Relaxed structures: Al3SbP2

One point defect at a time was put into Al3SbP2: P vacancy (site 2 of 2); Sb vacancy; Sb-on-Al antisite (site 1 of 3). The perfect cell has 36 atoms. Its lattice was held, and the atoms relaxed.

Al3SbP2 (Cc), relaxed in r2SCAN (VASP):
{"group": "Cc", "cell": {"a": 6.974, "b": 12.102, "c": 6.96, "beta": 109.23}, "sites": [["Al", "4a", 0.0573, 0.4187, 0.4893], ["Al", "4a", 0.0926, 0.2635, 0.9921], ["Al", "4a", 0.101, 0.0999, 0.5196], ["P", "4a", 0.4573, 0.2432, 0.1259], ["P", "4a", 0.4589, 0.0832, 0.6249], ["Sb", "4a", 0.458, 0.4149, 0.6231]]}

A neutral P vacancy (site 2 of 2) in Al3SbP2 (Cc), 36-atom cell, spin-polarized, relaxed in r2SCAN (VASP):
35
Lattice="2.8334 -0.0018 8.5555 2.8334 8.5555 -0.0018 -11.3604 0.0089 0.0089" pbc="T T T"
Al -2.906 2.742 0.118
Al 0.104 5.764 0.231
P -4.261 4.322 1.331
Sb -7.139 1.427 1.415
P -1.369 1.436 1.401
P -1.423 7.14 1.409
Sb -7.141 7.179 1.379
P 1.391 4.276 1.56
Al -2.928 5.783 2.699
Al 0.115 8.477 2.701
Al 0.047 2.759 2.805
Al -5.677 3.109 2.801
Al 2.743 5.635 2.984
Al -5.672 8.481 3.103
P 1.425 7.203 4.246
Sb -4.286 1.394 4.272
P 1.42 1.407 4.273
P -7.101 4.277 4.3
Sb -1.486 4.272 4.317
P -4.279 6.973 4.288
Al -0.082 0.12 5.623
Al -8.4 2.701 5.574
Al -5.619 5.568 5.675
Al 0.005 5.935 5.673
Al -2.976 8.35 5.705
Al -2.912 2.799 6.005
Sb 1.506 4.255 7.148
P -1.482 7.098 7.134
P -1.423 1.373 7.194
P -4.438 4.154 7.209
Sb 4.419 7.323 7.16
Al -8.18 0.652 8.419
Al -2.855 5.563 8.433
Al 0.049 8.43 8.463
Al -6.073 2.809 8.553

A neutral P vacancy (site 2 of 2) in Al3SbP2 (Cc), 36-atom cell, spin-polarized, relaxed in PBE (VASP):
35
Lattice="2.8505 -0.0016 8.6117 2.8505 8.6117 -0.0016 -11.4293 0.0092 0.0092" pbc="T T T"
Al -2.922 2.762 0.118
Al 0.106 5.802 0.233
P -4.287 4.353 1.337
Sb -7.184 1.429 1.427
P -1.38 1.442 1.406
Sb -7.197 7.23 1.387
P -1.433 7.185 1.42
P 1.396 4.296 1.564
Al -2.949 5.823 2.718
Al 0.114 8.529 2.714
Al 0.047 2.769 2.82
Al -5.72 3.145 2.815
Al 2.753 5.667 3.004
Al -5.714 8.533 3.132
Sb -4.32 1.412 4.295
P 1.431 1.422 4.303
P -7.151 4.31 4.327
Sb -1.497 4.297 4.345
P -4.306 7.02 4.325
P 1.433 7.254 4.273
Al -8.422 2.698 5.625
Al -0.077 0.123 5.658
Al -5.656 5.601 5.715
Al 0.002 5.979 5.707
Al -2.987 8.405 5.747
Al -2.933 2.817 6.051
P -1.429 1.382 7.24
Sb 1.521 4.282 7.185
P -1.495 7.145 7.185
Sb 4.459 7.381 7.215
P -4.471 4.176 7.261
Al -8.209 0.685 8.469
Al -2.879 5.6 8.49
Al 0.054 8.484 8.517
Al -6.115 2.815 8.604

A neutral Sb vacancy in Al3SbP2 (Cc), 36-atom cell, spin-polarized, relaxed in r2SCAN (VASP):
35
Lattice="2.8334 -0.0018 8.5555 2.8334 8.5555 -0.0018 -11.3604 0.0089 0.0089" pbc="T T T"
Al -2.976 2.765 0.147
Al -8.264 2.991 0.235
Al 0.043 5.654 0.256
P -1.415 1.438 1.432
P -4.397 4.242 1.388
P 1.48 4.25 1.537
P -1.463 7.098 1.463
Sb -7.008 7.19 1.489
Al -6.257 2.893 2.391
Al -3.049 5.753 2.749
Al 0.037 8.522 2.745
Al 0.127 2.742 2.803
Al 2.757 5.659 3.017
Al -8.332 0.112 3.107
Sb -4.504 1.477 4.087
P -7.143 4.224 4.232
P 1.398 7.241 4.234
P 1.483 1.447 4.329
Sb -1.451 4.286 4.258
P -4.26 7.067 4.373
Al -0.079 0.133 5.598
Al -5.631 5.534 5.58
Al -8.349 2.774 5.694
Al 0.014 5.949 5.67
Al -2.977 2.815 5.844
Al -2.948 8.499 5.822
P -4.274 4.299 7.138
Sb 4.27 7.142 7.113
P -1.44 7.161 7.138
P -1.485 1.416 7.157
Sb 1.404 4.251 7.167
P -6.919 1.543 7.252
Al 0.283 8.233 8.283
Al -2.755 5.616 8.434
Al 2.91 0.26 8.542

A neutral Sb vacancy in Al3SbP2 (Cc), 36-atom cell, spin-polarized, relaxed in PBE (VASP) (doubtful):
35
Lattice="2.8505 -0.0016 8.6117 2.8505 8.6117 -0.0016 -11.4293 0.0092 0.0092" pbc="T T T"
Al -3.007 2.772 0.16
Al -8.373 3.018 0.185
Al 0.033 5.699 0.257
P -1.423 1.445 1.444
P -4.47 4.219 1.42
P 1.494 4.293 1.542
P -1.481 7.136 1.482
Sb -7.013 7.274 1.508
Al -6.345 2.823 2.453
Al 0.129 2.769 2.817
Al -3.087 5.771 2.765
Al 0.039 8.572 2.767
Al 2.794 5.709 3.032
Al -8.309 0.196 3.094
Sb -4.512 1.484 4.142
P 1.505 1.465 4.337
P -7.186 4.251 4.258
Sb -1.458 4.319 4.289
P 1.415 7.287 4.258
P -4.281 7.138 4.383
Al -0.069 0.136 5.622
Al -5.66 5.582 5.597
Al -8.414 2.802 5.725
Al 0.017 5.998 5.71
Al -2.978 2.832 5.901
Al -2.956 8.545 5.87
P -1.48 1.415 7.203
P -4.3 4.335 7.183
Sb 1.398 4.279 7.223
P -1.452 7.192 7.197
Sb 4.298 7.188 7.155
P -6.977 1.554 7.282
Al 0.283 8.284 8.346
Al -2.775 5.64 8.51
Al 2.927 0.263 8.598

A neutral Sb-on-Al antisite (site 1 of 3) in Al3SbP2 (Cc), 36-atom cell, relaxed in r2SCAN (VASP):
36
Lattice="2.8334 -0.0018 8.5555 2.8334 8.5555 -0.0018 -11.3604 0.0089 0.0089" pbc="T T T"
Sb -11.153 0.461 0.131
Al -2.986 2.754 0.134
Al 0.012 5.67 0.27
Sb -7.162 1.443 1.392
P -4.274 4.333 1.363
P -1.453 7.111 1.432
P 1.391 4.16 1.46
Sb -7.04 6.871 1.547
P -1.692 1.508 1.624
Al -2.965 5.802 2.734
Al 0.008 2.728 2.774
Al -5.709 3.11 2.817
Al 0.013 8.41 2.797
Al 2.663 5.52 2.994
Al -5.695 8.5 3.095
P 1.384 1.419 4.237
Sb -4.279 1.408 4.272
P -7.121 4.329 4.292
Sb -1.436 4.32 4.283
P -4.25 7.076 4.321
P 1.432 7.167 4.254
Al -8.445 2.787 5.505
Al -0.092 0.14 5.607
Al -5.577 5.611 5.624
Al 0.022 5.942 5.711
Al -2.886 8.411 5.763
Al -2.842 2.808 5.932
P -6.887 1.621 6.753
Sb 1.433 4.226 7.146
P -4.247 4.302 7.109
P -1.414 7.142 7.147
P -1.424 1.374 7.185
Sb 4.286 7.181 7.164
Al -5.777 2.99 8.373
Al -2.724 5.593 8.397
Al 0.076 8.451 8.487

A neutral Sb-on-Al antisite (site 1 of 3) in Al3SbP2 (Cc), 36-atom cell, relaxed in PBE (VASP):
36
Lattice="2.8505 -0.0016 8.6117 2.8505 8.6117 -0.0016 -11.4293 0.0092 0.0092" pbc="T T T"
Al -3.005 2.762 0.158
Al -0.021 5.66 0.295
Sb -7.181 1.446 1.404
P -4.305 4.381 1.371
P -1.461 7.155 1.446
P 1.418 4.194 1.491
Sb -7.111 7.025 1.517
P -1.659 1.536 1.676
Al 0.049 2.753 2.832
Al -5.732 3.133 2.82
Al -2.985 5.848 2.759
Al 0.02 8.465 2.808
Al 2.69 5.595 2.998
Al -5.722 8.584 3.129
Sb -4.305 1.424 4.297
P 1.413 1.432 4.311
Sb -1.45 4.345 4.318
P -7.159 4.355 4.281
P 1.432 7.218 4.277
P -4.285 7.122 4.354
Al -0.104 0.125 5.643
Al -8.465 2.818 5.558
Al -5.61 5.611 5.637
Al 0.025 5.978 5.748
Al -2.903 8.465 5.806
Al -2.853 2.818 5.991
P -6.87 1.665 6.828
Sb 4.219 7.095 7.145
P -1.422 1.371 7.248
Sb 1.424 4.228 7.199
P -4.264 4.337 7.163
P -1.415 7.191 7.19
Al -5.787 3.028 8.462
Al -2.747 5.658 8.452
Al 0.082 8.493 8.539
Sb 2.926 0.429 8.594
